Relaxed structures: WMoO4

The amount of Cl in WMoO4 was varied, by putting it in place of one O atom (next to 3 W) in cells of 24 and 6 atoms. In each cell the atoms and the lattice relaxed.

Cl substituting for O (next to 3 W) in WMoO4 (P-6m2), 6.25% Cl, spin-polarized, relaxed in PBE+D3(BJ) (GPAW):
{"group": "P3m1", "cell": {"a": 5.673, "c": 10.406}, "sites": [["Cl", "1b", "1/3", "2/3", 0.3385], ["Mo", "1b", "1/3", "2/3", 0.9906], ["Mo", "3d", 0.3331, 0.1666, 0.9915], ["O", "1a", 0, 0, 0.109], ["O", "1a", 0, 0, 0.875], ["O", "1b", "1/3", "2/3", 0.6259], ["O", "3d", 0.0001, 0.5, 0.1084], ["O", "3d", 0.3299, 0.1649, 0.633], ["O", "3d", 0.3359, 0.168, 0.3947], ["O", "3d", 0.5002, 0.0003, 0.8747], ["W", "1a", 0, 0, 0.5137], ["W", "3d", 0.5033, 0.0066, 0.5135]]}

Cl substituting for O (next to 3 W) in WMoO4 (P-6m2), 25% Cl, spin-polarized, relaxed in PBE+D3(BJ) (GPAW):
6
Lattice="2.8634 0 0 -1.4317 2.4798 0 0 0 10.8539" pbc="T T T"
O 0 1.653 1.102
Cl 0 0 3.86
W 0 1.653 5.756
O 0 0 7.005
O 0 1.653 9.532
Mo 0 0 10.735
